Relaxed structures from a DFT study of interstitial Cu in InSe (R3m)

They can include metastable forms and reference structures, such as a clean host or a free molecule. Learned potentials proposed many of the starting structures, and made any amorphous part.

A periodic cell (CuIn24Se24, charge +1), relaxed in r2SCAN+rVV10:
49
Lattice="-8.0384 2.3205 -8.4174 -2.0096 -8.1217 -8.4174 -10.048 1.1602 8.4174" pbc="T T T"
In -10.024 -5.784 -14.003
Se -10.039 -3.467 -12.737
Se -10.055 -5.795 -9.718
Se -6.04 -5.824 -9.734
Se -12.052 -2.309 -9.701
Se -8.053 -2.312 -9.72
In -8.036 -4.64 -8.456
In -16.056 -4.669 -8.448
In -19.953 -4.573 -8.368
In -12.075 -4.646 -8.449
In -14.069 -1.165 -8.419
In -10.049 -1.306 -8.32
In -3.986 -4.703 -5.681
In -12.054 -4.638 -5.65
In -8.011 -4.624 -5.664
In -6.063 -1.105 -5.652
In -16.074 -4.667 -5.649
In -14.071 -1.145 -5.634
In -10.042 -1.21 -5.547
Se -3.941 -2.308 -4.51
Se -14.053 -5.916 -4.425
Se -10.028 -5.774 -4.377
Se -6.008 -5.759 -4.352
Se -16.09 -2.33 -4.394
Se -10.049 1.16 -4.371
Se -12.095 -2.343 -4.325
Se -7.985 -2.338 -4.323
Se -14.113 1.164 -4.337
Se -6.006 1.163 -4.321
Cu -2.017 -1.547 -3.238
Se -14.148 -1.213 -1.37
Se -10 -1.202 -1.401
Se -12.051 2.377 -1.401
Se -12.054 -4.663 -1.341
Se -8.028 -4.66 -1.282
Se -6.039 -1.176 -1.305
Se -16.065 2.314 -1.316
Se -2.002 -1.17 -0.969
In -12.069 -0.011 -0.313
In -14.065 -3.517 -0.053
In -10.056 -3.489 -0.061
In -8.061 -0.005 -0.054
In -16.089 0 -0.032
In -4.154 0.049 0.055
In -12.042 0.037 2.434
In -10.079 -3.532 2.731
In -8.013 0.056 2.745
In -4.052 0.021 2.837
Se -10.109 -1.141 3.934

A periodic cell (CuIn24Se24, charge -1), relaxed in r2SCAN+rVV10:
49
Lattice="-8.0384 2.3205 -8.4174 -2.0096 -8.1217 -8.4174 -10.048 1.1602 8.4174" pbc="T T T"
In -10.01 -5.799 -14.088
Se -10.009 -3.458 -12.851
Se -7.999 -2.029 -9.944
Se -9.979 -5.738 -9.759
Se -6.032 -5.713 -9.724
Se -11.979 -2.26 -9.702
In -16.017 -4.616 -8.465
In -11.958 -4.614 -8.471
In -8.029 -4.244 -8.483
In -9.961 -1.052 -8.461
In -7.973 -5.897 -6.269
In -16.04 -4.613 -5.687
In -11.955 -4.618 -5.679
In -4.028 -4.602 -5.654
In -14.019 -1.163 -5.686
In -9.898 -1.228 -5.664
In -6.061 -1.219 -5.661
In -11.956 2.279 -5.581
Se -14.017 -5.757 -4.442
Se -16.052 -2.289 -4.432
Se -11.993 -2.296 -4.431
Se -3.974 -2.268 -4.414
Se -14.028 1.118 -4.37
Se -9.924 1.099 -4.352
Se -5.967 1.169 -4.438
Se -10.086 -5.806 -4.246
Se -5.881 -5.821 -4.225
Se -7.97 -2.26 -4.243
Cu -7.987 -4.618 -3.858
Se -10.045 -1.125 -1.372
Se -12.056 -4.581 -1.306
Se -7.98 -4.584 -1.316
Se -14.062 -1.114 -1.306
Se -2.005 -1.063 -1.306
Se -16.029 2.395 -1.303
Se -11.998 2.366 -1.311
Se -5.966 -1.06 -1.241
In -10.046 -3.408 -0.075
In -12.028 0.028 -0.074
In -12.041 -6.908 -0.043
In -14.09 -3.435 -0.031
In -5.943 -3.398 -0.048
In -16.077 0.061 -0.041
In -8.037 0.082 -0.039
In -3.997 0.154 0.058
In -10.028 -3.44 2.715
In -12.036 0.05 2.702
In -7.988 -0.002 2.756
Se -10.064 -1.128 3.988

A periodic cell (CuIn24Se24, atomic moments summing to 0.6 μB), relaxed in r2SCAN+rVV10:
49
Lattice="-8.0384 2.3205 -8.4174 -2.0096 -8.1217 -8.4174 -10.048 1.1602 8.4174" pbc="T T T"
In -10.052 -5.81 -14.053
Se -10.079 -3.476 -12.796
Se -10.04 -5.887 -9.763
Se -6.003 -5.886 -9.785
Se -12.052 -2.361 -9.671
Se -8.039 -2.331 -9.742
In -8.005 -4.705 -8.571
In -4.056 -4.69 -8.462
In -10.036 -1.134 -8.474
In -16.069 -4.722 -8.41
In -12.008 -4.703 -8.445
In -8.04 2.297 -8.427
In -13.987 -1.216 -8.256
In -8.031 -4.665 -5.8
In -12.021 -4.642 -5.663
In -4.044 -4.623 -5.669
In -10.117 -1.063 -5.697
In -5.968 -1.117 -5.749
In -16.053 -4.645 -5.621
In -14.02 -1.129 -5.492
Se -8.022 -2.312 -4.565
Se -14.017 -5.799 -4.384
Se -9.987 -5.805 -4.441
Se -3.989 -2.274 -4.425
Se -6.016 1.14 -4.38
Se -16.079 -2.33 -4.342
Se -11.988 -2.348 -4.342
Se -14.003 1.227 -4.346
Se -10.037 1.172 -4.343
Se -6.077 -5.444 -4.198
Cu -6.649 -3.372 -2.822
Se -6.07 -1.386 -1.41
Se -12.046 -4.66 -1.271
Se -14.046 -1.196 -1.329
Se -10.047 -1.207 -1.328
Se -1.973 -1.157 -1.345
Se -16.071 2.338 -1.326
Se -12.04 2.307 -1.296
Se -8.016 -4.641 -1.158
In -8.002 -0.1 -0.078
In -16.055 -0.002 -0.107
In -12.042 -0.031 -0.051
In -10.086 -3.47 0.033
In -4.061 -0.107 -0.025
In -12.006 0.019 2.738
In -7.976 -0.027 2.729
In -10.053 -3.47 2.813
In -3.949 0.216 2.824
Se -10.004 -1.129 4.034

A periodic cell (CuIn24Se24, charge +1), relaxed in r2SCAN+rVV10:
49
Lattice="-8.0384 2.3205 -8.4174 -2.0096 -8.1217 -8.4174 -10.048 1.1602 8.4174" pbc="T T T"
In -9.883 -5.729 -14.225
Se -10.029 -3.514 -12.813
Se -6.007 -5.812 -9.75
Se -12.087 -2.372 -9.762
Se -7.999 -2.372 -9.793
Se -10.096 -5.88 -9.574
In -10.037 -1.232 -8.563
In -16.069 -4.664 -8.47
In -12.107 -4.62 -8.363
In -7.962 -4.634 -8.447
In -10.029 -1.313 -5.796
In -16.038 -4.655 -5.674
In -4.003 -4.655 -5.662
In -14.021 -1.159 -5.654
In -6.032 -1.16 -5.688
In -12.062 -4.633 -5.578
In -8.02 -4.649 -5.641
Se -9.972 1.141 -4.748
Se -6.008 -5.807 -4.369
Se -16.042 -2.327 -4.412
Se -12.005 -2.288 -4.359
Se -8.034 -2.313 -4.395
Se -4.052 -2.339 -4.377
Se -6.009 1.161 -4.411
Se -14.067 -5.802 -4.328
Se -10.02 -5.757 -4.318
Se -13.987 1.116 -4.286
Cu -9.384 0.75 -2.567
Se -12.045 -4.599 -1.366
Se -16.036 2.293 -1.372
Se -8.011 -4.648 -1.302
Se -14.038 -1.174 -1.29
Se -2.014 -1.177 -1.303
Se -6.068 -1.149 -1.274
Se -12.022 2.294 -1.289
Se -10 -1.093 -1.143
In -12.01 -6.947 -0.155
In -16.075 -0.012 -0.063
In -4.025 -0.003 -0.058
In -10.031 -3.563 -0.022
In -14.052 -3.497 -0.033
In -6.001 -3.482 -0.027
In -12.104 0.019 0.053
In -7.95 -0.049 0.228
In -4.123 0.054 2.723
In -10.031 -3.476 2.776
In -12.073 0.001 2.83
In -8.011 -0.02 2.992
Se -10.078 -1.195 4.104

A periodic cell (CuIn24Se24, atomic moments summing to 0.6 μB), relaxed in r2SCAN+rVV10:
49
Lattice="-8.0384 2.3205 -8.4174 -2.0096 -8.1217 -8.4174 -10.048 1.1602 8.4174" pbc="T T T"
In -10.023 -5.779 -14.002
Se -9.999 -3.451 -12.748
Cu -16.172 -5.05 -11.179
Se -6.049 -5.767 -9.679
Se -10.147 -5.715 -9.677
Se -8.041 -2.294 -9.654
Se -12.035 -2.229 -9.746
In -2.031 -8.078 -8.375
In -8.097 -4.632 -8.416
In -4.021 -4.632 -8.408
In -12.199 -4.521 -8.377
In -10.056 -1.138 -8.387
In -6.032 -1.194 -8.34
In -16.042 -4.595 -8.19
In -8.026 -4.655 -5.626
In -3.959 -4.611 -5.616
In -14.004 -1.228 -5.63
In -10.037 -1.162 -5.593
In -6.015 -1.172 -5.555
In -11.866 -4.679 -5.542
In -16.007 -4.632 -5.426
Se -5.974 -5.806 -4.382
Se -14.031 1.185 -4.42
Se -13.968 -5.806 -4.28
Se -16.044 -2.262 -4.294
Se -12.024 -2.313 -4.296
Se -8.035 -2.348 -4.318
Se -3.96 -2.3 -4.331
Se -10.037 1.178 -4.342
Se -6.032 1.156 -4.29
Se -9.751 -5.993 -4.143
Se -12.049 -4.622 -1.265
Se -14.099 -1.155 -1.265
Se -10.08 -1.126 -1.278
Se -6.054 -1.135 -1.271
Se -1.979 -1.146 -1.266
Se -12.212 2.358 -1.346
Se -8.031 -4.68 -1.208
Se -16.026 2.338 -1.133
In -8.073 0.074 -0.051
In -6.004 -3.464 0.001
In -10.046 -3.444 0.005
In -12.106 0.039 -0.021
In -4.018 0.012 -0.046
In -8.026 0.011 2.723
In -3.964 0.008 2.731
In -10.011 -3.464 2.795
In -12.031 0.052 2.784
Se -10.011 -1.133 4.04

A periodic cell (CuIn24Se24, atomic moments summing to 0.5 μB), relaxed in r2SCAN+rVV10:
49
Lattice="-8.0384 2.3205 -8.4174 -2.0096 -8.1217 -8.4174 -10.048 1.1602 8.4174" pbc="T T T"
In -10.002 -5.785 -14.079
Se -10.023 -3.444 -12.837
Se -7.995 -2.114 -9.855
Se -10.061 -5.775 -9.831
Se -5.953 -5.774 -9.823
Se -12 -2.264 -9.736
In -8.011 -4.482 -8.725
In -16.038 -4.646 -8.455
In -11.998 -4.59 -8.474
In -9.994 -1.096 -8.44
In -7.98 -5.596 -6.181
In -16.034 -4.635 -5.67
In -11.973 -4.595 -5.677
In -4.02 -4.588 -5.665
In -14.024 -1.149 -5.661
In -9.945 -1.214 -5.647
In -6.022 -1.19 -5.631
In -12.016 2.32 -5.635
Se -13.995 -5.769 -4.425
Se -16.044 -2.306 -4.412
Se -12.012 -2.296 -4.389
Se -3.955 -2.277 -4.387
Se -9.985 1.143 -4.402
Se -14.025 1.155 -4.364
Se -5.976 1.179 -4.397
Se -10.044 -5.784 -4.284
Se -5.928 -5.793 -4.257
Se -7.98 -2.232 -4.252
Cu -7.988 -4.542 -3.748
Se -10.015 -1.117 -1.352
Se -12.04 -4.594 -1.313
Se -7.988 -4.594 -1.277
Se -14.057 -1.101 -1.31
Se -5.978 -1.091 -1.293
Se -1.985 -1.103 -1.292
Se -16.044 2.378 -1.32
Se -12.01 2.36 -1.315
In -14.069 -3.427 -0.051
In -10.053 -3.407 -0.052
In -12.017 0.028 -0.058
In -12.026 -6.914 -0.029
In -5.941 -3.405 -0.034
In -16.055 0.068 -0.011
In -8.006 0.074 -0.049
In -3.991 0.102 -0.007
In -10.012 -3.451 2.737
In -12.008 0.029 2.725
In -7.971 0.012 2.755
Se -10.011 -1.133 4.014

A periodic cell (CuIn24Se24, charge -1), relaxed in r2SCAN+rVV10:
49
Lattice="-8.0384 2.3205 -8.4174 -2.0096 -8.1217 -8.4174 -10.048 1.1602 8.4174" pbc="T T T"
In -10.069 -5.871 -14.009
Se -10.041 -3.507 -12.821
Se -6.04 -5.778 -9.742
Se -10.153 -5.683 -9.719
Se -8.133 -2.29 -9.712
Se -12.333 -2.152 -9.654
In -16.172 -4.646 -8.532
In -8.07 -4.623 -8.498
In -12.195 -4.477 -8.487
In -4.083 -4.612 -8.431
In -10.227 -1.202 -8.412
In -8.094 2.192 -8.359
In -16.049 -4.59 -5.726
In -12.079 -4.613 -5.717
In -7.992 -4.646 -5.724
In -4.001 -4.64 -5.653
In -5.964 -1.145 -5.704
In -10.143 -1.253 -5.613
In -17.963 -1.244 -5.59
In -13.634 -1.222 -5.64
Se -10.032 -5.911 -4.603
Se -7.951 -2.322 -4.464
Se -14.063 -5.826 -4.446
Se -6.011 -5.81 -4.41
Se -15.907 -2.332 -4.412
Se -3.97 -2.312 -4.405
Se -10.091 1.1 -4.36
Se -5.962 1.169 -4.417
Se -14.057 1.171 -4.32
Se -11.616 -2.704 -3.974
Cu -10.21 -4.23 -2.775
Se -8.213 -4.741 -1.565
Se -6.03 -0.962 -1.522
Se -14.079 -1.171 -1.343
Se -10.052 -1.173 -1.274
Se -2.071 -1.192 -1.255
Se -16.172 2.28 -1.341
Se -12.104 2.327 -1.333
Se -12.072 -4.719 -1.109
In -16.112 -0.027 -0.069
In -12.08 0.012 -0.063
In -8.017 0.065 -0.134
In -4.098 0.011 -0.041
In -9.937 -3.478 0.062
In -6.499 -3.158 0.05
In -7.937 -0.215 2.621
In -12.024 -0.02 2.712
In -4.055 -0.037 2.765
Se -10.004 -1.187 3.961

A periodic cell (CuIn24Se24, charge -1), relaxed in r2SCAN+rVV10:
49
Lattice="-8.0384 2.3205 -8.4174 -2.0096 -8.1217 -8.4174 -10.048 1.1602 8.4174" pbc="T T T"
In -10.09 -5.821 -14.076
Se -10.099 -3.493 -12.796
Se -5.982 -6.074 -9.672
Se -10.02 -5.894 -9.738
Se -12.01 -2.384 -9.685
Se -7.958 -2.449 -9.719
In -9.956 -1.145 -8.574
In -7.943 -4.823 -8.493
In -8.043 2.243 -8.464
In -4.104 -4.756 -8.402
In -16.062 -4.709 -8.406
In -11.995 -4.713 -8.448
In -13.988 -1.184 -8.376
In -10.196 -0.928 -5.828
In -8.003 -4.679 -5.721
In -12.01 -4.627 -5.676
In -5.995 -1.125 -5.707
In -4.133 -4.658 -5.601
In -16.056 -4.637 -5.623
In -18.102 -1.165 -5.575
In -14.043 -1.08 -5.602
Se -8.156 -2.236 -4.653
Se -14.006 -5.772 -4.395
Se -10.014 -5.814 -4.423
Se -16.053 -2.325 -4.358
Se -12.003 -2.29 -4.445
Se -3.953 -2.228 -4.436
Se -13.982 1.219 -4.374
Se -6.031 1.166 -4.395
Se -10.053 1.193 -4.342
Se -6.121 -5.147 -3.952
Cu -6.759 -3.125 -2.841
Se -6.101 -1.3 -1.459
Se -1.834 -1.232 -1.537
Se -14.04 -1.256 -1.298
Se -10.064 -1.231 -1.314
Se -16.033 2.291 -1.31
Se -12.038 2.305 -1.298
Se -12.068 -4.667 -1.234
Se -8.081 -4.645 -1.165
In -8.025 -0.109 -0.064
In -16.029 -0.043 -0.067
In -12.048 -0.039 -0.052
In -10.109 -3.49 0.073
In -3.911 -0.469 0.08
In -11.99 0.041 2.729
In -7.951 -0.034 2.741
In -3.931 0.44 2.837
Se -9.997 -1.133 4.026

A periodic cell (CuIn64Se64, charge +1), relaxed in r2SCAN+rVV10:
129
Lattice="-16.0767 0 0 -8.0384 -13.9229 0 -8.0384 -4.641 16.8348" pbc="T T T"
In -23.991 -13.858 0.053
In -12.19 -13.86 0.056
In -18.091 -3.623 0.089
In -24.085 -13.909 2.831
In -20.099 -13.924 2.762
In -16.076 -13.924 2.767
In -12.091 -13.911 2.835
In -10.051 -10.451 2.771
In -22.106 -10.444 2.758
In -18.089 -10.442 2.767
In -14.069 -10.445 2.761
In -20.098 -6.962 2.771
In -16.078 -6.961 2.769
In -12.062 -6.966 2.761
In -8.04 -6.966 2.76
In -14.072 -3.48 2.782
In -10.051 -3.482 2.762
In -6.029 -3.481 2.787
In -18.089 -3.521 2.864
Se -20.101 -11.606 4.032
Se -16.077 -11.605 4.033
Se -18.088 -8.122 4.038
Se -14.07 -8.128 4.03
Se -10.051 -8.125 4.03
Se -6.031 -8.129 4.029
Se -12.056 -4.649 4.035
Se -8.047 -4.649 4.035
Se -10.05 -1.16 4.027
Se -2.011 -1.157 4.037
Se -12.065 -11.582 4.065
Se -8.035 -11.581 4.062
Se -16.052 -4.663 4.082
Se -4.047 -4.663 4.085
Se -14.044 -1.17 4.071
Se -6.054 -1.17 4.076
Se -7.988 -6.997 7.043
Se -10.057 -3.413 7.04
Se -24.118 -13.92 7.126
Se -20.101 -13.92 7.127
Se -16.083 -13.917 7.127
Se -12.066 -13.917 7.127
Se -22.099 -10.452 7.116
Se -10.054 -10.453 7.102
Se -18.093 -10.44 7.118
Se -14.085 -10.45 7.118
Se -20.096 -6.961 7.124
Se -16.09 -6.962 7.128
Se -12.122 -6.993 7.05
Se -18.092 -3.477 7.127
Se -14.075 -3.475 7.124
Se -6.035 -3.471 7.123
In -10.053 -5.797 8.104
In -24.122 -16.236 8.397
In -12.06 -16.234 8.395
In -22.107 -12.764 8.399
In -18.092 -12.755 8.395
In -14.076 -12.761 8.399
In -10.051 -12.762 8.396
In -20.098 -9.282 8.391
In -16.086 -9.283 8.394
In -12.064 -9.296 8.361
In -8.041 -9.295 8.358
In -18.093 -5.795 8.399
In -14.079 -5.797 8.378
In -6.032 -5.797 8.369
In -12.062 -2.317 8.387
In -8.049 -2.315 8.384
In -10.046 -5.758 10.857
In -24.137 -9.334 11.147
In -12.038 -9.335 11.15
In -28.125 -16.225 11.183
In -24.127 -16.227 11.186
In -20.108 -16.24 11.18
In -16.07 -16.236 11.177
In -26.125 -12.77 11.185
In -22.104 -12.761 11.188
In -18.09 -12.752 11.181
In -14.073 -12.759 11.189
In -20.099 -9.274 11.177
In -16.08 -9.273 11.181
In -18.089 -5.79 11.189
In -22.071 -5.743 11.162
In -14.107 -5.745 11.171
Se -12 -6.942 12.344
Se -8.095 -6.942 12.344
Se -22.117 -10.426 12.449
Se -10.049 -3.569 12.398
Se -24.116 -13.916 12.464
Se -20.09 -13.929 12.458
Se -16.088 -13.927 12.458
Se -12.059 -13.914 12.462
Se -18.09 -10.432 12.457
Se -14.06 -10.425 12.452
Se -10.049 -10.449 12.467
Se -20.112 -6.953 12.454
Se -16.068 -6.953 12.46
Se -18.089 -3.472 12.463
Se -14.073 -3.462 12.47
Se -6.028 -3.46 12.463
Cu -10.052 -6.161 13.585
Se -20.1 -16.252 15.533
Se -16.084 -16.25 15.53
Se -28.136 -16.247 15.537
Se -24.123 -16.25 15.54
Se -26.131 -12.764 15.544
Se -22.113 -12.765 15.536
Se -18.093 -12.777 15.54
Se -14.072 -12.762 15.536
Se -24.126 -9.277 15.546
Se -20.109 -9.284 15.543
Se -16.075 -9.285 15.544
Se -12.059 -9.277 15.549
Se -22.109 -5.813 15.532
Se -18.089 -5.811 15.535
Se -14.073 -5.815 15.535
Se -10.053 -5.811 15.856
In -26.13 -15.085 16.815
In -22.115 -15.081 16.806
In -18.091 -15.093 16.817
In -14.067 -15.079 16.802
In -24.117 -11.609 16.813
In -20.1 -11.608 16.81
In -16.085 -11.608 16.81
In -12.066 -11.61 16.815
In -22.11 -8.127 16.826
In -18.092 -8.13 16.811
In -14.074 -8.128 16.831
In -20.09 -4.645 16.806
In -16.089 -4.646 16.811

A periodic cell (CuIn64Se64, charge -1), relaxed in r2SCAN+rVV10:
129
Lattice="-16.0767 0 0 -8.0384 -13.9229 0 -8.0384 -4.641 16.8348" pbc="T T T"
In -16.08 -13.915 2.74
In -20.095 -6.953 2.748
In -12.064 -6.954 2.747
In -18.096 -3.457 2.739
In -14.073 -3.459 2.74
In -10.055 -3.476 2.748
In -24.122 -13.918 2.761
In -20.107 -13.917 2.763
In -12.06 -13.91 2.763
In -22.108 -10.446 2.761
In -18.09 -10.443 2.752
In -14.071 -10.441 2.751
In -10.056 -10.442 2.762
In -8.04 -6.956 2.758
In -16.084 -6.948 2.751
In -6.034 -3.472 2.75
Se -20.098 -11.597 4.031
Se -16.08 -11.602 4.022
Se -12.066 -11.593 4.035
Se -8.044 -11.597 4.034
Se -18.091 -8.119 4.018
Se -14.073 -8.116 4.015
Se -10.053 -8.113 4.021
Se -6.027 -8.116 4.019
Se -16.085 -4.614 3.999
Se -12.067 -4.632 4.015
Se -8.044 -4.633 4.017
Se -4.023 -4.631 4.015
Se -14.075 -1.153 4.034
Se -10.047 -1.157 4.016
Se -6.039 -1.154 4.02
Se -2.017 -1.152 4.032
Se -16.076 -6.714 6.868
Se -24.123 -13.893 7.134
Se -20.096 -13.907 7.09
Se -12.079 -13.885 7.115
Se -22.099 -10.433 7.144
Se -18.068 -10.423 7.105
Se -14.096 -10.412 7.127
Se -8.034 -6.955 7.12
Se -20.083 -6.949 7.137
Se -12.064 -6.948 7.142
Se -10.05 -3.464 7.125
Se -6.023 -3.462 7.131
Se -18.112 -3.425 7.143
Se -14.05 -3.437 7.137
Se -16.072 -13.894 7.212
Se -10.06 -10.431 7.156
In -16.099 -8.923 8.348
In -24.116 -16.215 8.396
In -20.084 -16.194 8.398
In -12.076 -16.178 8.407
In -22.086 -12.767 8.393
In -10.075 -12.764 8.406
In -18.102 -12.703 8.432
In -20.048 -9.289 8.387
In -12.107 -9.284 8.4
In -8.036 -9.275 8.398
In -18.042 -5.772 8.369
In -14.11 -5.779 8.372
In -10.047 -5.789 8.387
In -6.02 -5.79 8.388
In -8.039 -2.319 8.409
In -14.078 -12.681 8.47
In -16.067 -10.583 10.566
In -28.108 -16.261 11.192
In -24.108 -16.264 11.18
In -20.099 -16.256 11.183
In -16.068 -16.291 11.19
In -26.124 -12.784 11.196
In -22.077 -12.784 11.183
In -18.094 -12.826 11.223
In -24.104 -9.294 11.178
In -20.03 -9.298 11.179
In -12.099 -9.298 11.191
In -17.987 -5.918 11.165
In -14.141 -5.912 11.17
In -22.082 -5.82 11.17
In -10.051 -5.82 11.17
In -14.014 -12.845 11.259
Se -24.097 -13.937 12.445
Se -22.086 -10.449 12.427
Se -10.043 -10.447 12.437
Se -20.069 -6.971 12.427
Se -12.063 -6.968 12.434
Se -8.028 -6.966 12.44
Se -18.069 -3.545 12.406
Se -14.062 -3.537 12.402
Se -28.054 -13.991 12.542
Se -20.135 -13.977 12.516
Se -16.069 -13.998 12.489
Se -10.052 -3.511 12.451
Se -6.009 -3.51 12.454
Se -18.166 -10.497 12.604
Se -13.981 -10.494 12.601
Se -16.066 -6.918 12.602
Cu -16.079 -9.279 12.979
Se -28.136 -16.249 15.538
Se -24.118 -16.242 15.517
Se -20.098 -16.242 15.535
Se -16.08 -16.247 15.538
Se -26.123 -12.758 15.534
Se -22.108 -12.757 15.533
Se -18.091 -12.774 15.532
Se -14.067 -12.776 15.538
Se -24.123 -9.276 15.526
Se -20.109 -9.277 15.517
Se -16.08 -9.284 15.534
Se -12.056 -9.279 15.517
Se -22.111 -5.794 15.527
Se -18.102 -5.79 15.524
Se -14.058 -5.788 15.524
Se -10.051 -5.79 15.528
In -26.123 -15.083 16.798
In -22.112 -15.082 16.797
In -18.089 -15.089 16.811
In -14.069 -15.095 16.812
In -24.116 -11.593 16.802
In -20.097 -11.594 16.795
In -16.08 -11.634 16.803
In -12.057 -11.596 16.796
In -22.114 -8.112 16.793
In -18.121 -8.1 16.79
In -14.042 -8.098 16.793
In -10.053 -8.11 16.792
In -20.107 -4.641 16.813
In -16.079 -4.638 16.786
In -12.055 -4.633 16.812
In -8.041 -4.641 16.809

A periodic cell (CuIn24Se24, charge +1), relaxed in r2SCAN+rVV10:
49
Lattice="-8.0384 2.3205 -8.4174 -2.0096 -8.1217 -8.4174 -10.048 1.1602 8.4174" pbc="T T T"
In -10.052 -5.815 -14.02
Se -10.037 -3.487 -12.76
Se -10.048 -5.791 -9.699
Se -6.055 -5.819 -9.713
Se -8.069 -2.321 -9.716
Se -12.05 -2.254 -9.637
In -6.062 -1.152 -8.454
In -12.078 -4.677 -8.418
In -20.044 -4.624 -8.41
In -16.082 -4.643 -8.416
In -8.037 -4.629 -8.414
In -14.106 -1.181 -8.315
In -9.995 -1.182 -8.317
In -4.023 -4.789 -5.691
In -6.134 -1.12 -5.673
In -16.081 -4.653 -5.623
In -12.061 -4.618 -5.615
In -8.03 -4.633 -5.622
In -14.084 -1.167 -5.537
In -10.036 -1.17 -5.536
In -12.061 2.334 -5.534
Se -3.99 -2.334 -4.625
Se -10.045 -5.806 -4.376
Se -14.061 -5.801 -4.342
Se -6.03 -5.771 -4.302
Se -16.11 -2.344 -4.321
Se -12.058 -2.332 -4.298
Se -8.014 -2.339 -4.292
Se -6.027 1.147 -4.335
Se -14.076 1.164 -4.293
Se -10.035 1.166 -4.297
Cu -4.03 -2.316 -2.3
Se -12.044 -4.657 -1.309
Se -8.024 -4.637 -1.261
Se -14.074 -1.163 -1.259
Se -10.032 -1.181 -1.324
Se -16.075 2.327 -1.306
Se -12.071 2.349 -1.321
Se -5.966 -1.185 -1.218
Se -2.068 -1.184 -1.211
In -12.033 0.018 -0.065
In -14.07 -3.515 -0.05
In -10.049 -3.484 -0.008
In -8.082 0.014 -0.009
In -4.02 0.069 0.108
In -11.931 0.071 2.713
In -10.048 -3.482 2.781
In -8.012 -0.015 2.791
Se -10.031 -1.16 4.061

A periodic cell (CuIn64Se64, charge +1), relaxed in r2SCAN+rVV10:
129
Lattice="-16.0767 0 0 -8.0384 -13.9229 0 -8.0384 -4.641 16.8348" pbc="T T T"
In -12.061 -13.862 0.084
In -18.038 -3.509 0.082
In -6.083 -3.511 0.085
In -24.122 -13.923 2.785
In -20.098 -13.914 2.761
In -16.071 -13.923 2.783
In -22.102 -10.444 2.762
In -18.096 -10.444 2.761
In -14.068 -10.435 2.769
In -10.053 -10.433 2.77
In -20.097 -6.95 2.783
In -16.075 -6.958 2.768
In -12.058 -6.958 2.768
In -8.046 -6.96 2.772
In -14.064 -3.484 2.769
In -10.053 -3.484 2.771
In -12.059 -13.907 2.863
In -18.076 -3.484 2.861
In -6.04 -3.485 2.863
Se -20.099 -11.603 4.039
Se -16.083 -11.599 4.028
Se -8.039 -11.599 4.029
Se -18.088 -8.125 4.026
Se -14.068 -8.118 4.037
Se -10.052 -8.118 4.042
Se -6.029 -8.123 4.027
Se -12.059 -4.642 4.042
Se -14.066 -1.159 4.028
Se -10.051 -1.158 4.026
Se -12.06 -11.568 4.069
Se -16.051 -4.654 4.069
Se -8.066 -4.655 4.069
Se -4.019 -4.655 4.087
Se -6.044 -1.151 4.086
Se -1.997 -1.15 4.087
Se -24.108 -13.926 7.128
Se -20.092 -13.923 7.13
Se -16.079 -13.918 7.13
Se -12.056 -13.921 7.142
Se -14.085 -10.459 7.108
Se -10.024 -10.459 7.101
Se -22.099 -10.444 7.127
Se -18.086 -10.445 7.136
Se -20.089 -6.968 7.129
Se -16.097 -6.973 7.109
Se -12.053 -6.963 7.126
Se -8.009 -6.971 7.097
Se -18.083 -3.482 7.142
Se -14.066 -3.459 7.104
Se -10.041 -3.455 7.1
Se -6.027 -3.481 7.141
In -12.052 -9.312 8.33
In -14.088 -5.788 8.334
In -10.016 -5.786 8.325
In -16.076 -16.233 8.399
In -26.113 -12.765 8.398
In -22.101 -12.762 8.398
In -18.086 -12.763 8.403
In -14.072 -12.764 8.404
In -20.094 -9.283 8.402
In -16.074 -9.283 8.398
In -8.032 -9.28 8.385
In -22.094 -5.807 8.396
In -18.086 -5.806 8.404
In -16.069 -2.317 8.4
In -12.053 -2.321 8.391
In -4.016 -2.319 8.407
In -12.049 -9.408 11.107
In -14.169 -5.738 11.109
In -9.925 -5.732 11.102
In -28.126 -16.24 11.192
In -24.111 -16.236 11.189
In -20.087 -16.245 11.179
In -16.068 -16.232 11.188
In -26.113 -12.769 11.187
In -22.099 -12.761 11.184
In -18.082 -12.762 11.189
In -14.066 -12.763 11.193
In -24.107 -9.277 11.173
In -20.091 -9.279 11.188
In -16.066 -9.277 11.187
In -22.088 -5.8 11.186
In -18.084 -5.802 11.194
Se -12.045 -6.96 12.178
Se -24.107 -13.921 12.46
Se -20.093 -13.93 12.455
Se -16.072 -13.921 12.464
Se -12.052 -13.919 12.457
Se -22.107 -10.439 12.453
Se -18.075 -10.438 12.455
Se -14.054 -10.437 12.465
Se -10.039 -10.438 12.456
Se -20.09 -6.961 12.463
Se -16.064 -6.959 12.468
Se -8.033 -6.96 12.456
Se -18.077 -3.482 12.458
Se -14.058 -3.484 12.46
Se -10.042 -3.484 12.461
Se -6.024 -3.48 12.454
Cu -12.077 -6.963 14.498
Se -28.141 -16.245 15.531
Se -24.115 -16.24 15.534
Se -16.09 -16.24 15.536
Se -26.125 -12.761 15.534
Se -22.111 -12.762 15.544
Se -18.093 -12.762 15.544
Se -14.081 -12.761 15.537
Se -24.131 -9.276 15.549
Se -20.099 -9.284 15.543
Se -22.11 -5.811 15.535
Se -18.093 -5.811 15.536
Se -20.102 -16.257 15.551
Se -16.069 -9.277 15.553
Se -12.062 -9.228 15.597
Se -14.025 -5.83 15.599
Se -10.1 -5.829 15.597
In -32.114 -18.539 16.821
In -24.166 -18.537 16.82
In -26.136 -15.087 16.808
In -22.11 -15.076 16.817
In -18.094 -15.075 16.817
In -14.068 -15.087 16.809
In -28.139 -11.654 16.82
In -24.115 -11.603 16.816
In -20.101 -11.602 16.818
In -16.089 -11.604 16.819
In -22.104 -8.128 16.816
In -18.094 -8.128 16.819
In -20.102 -4.635 16.808
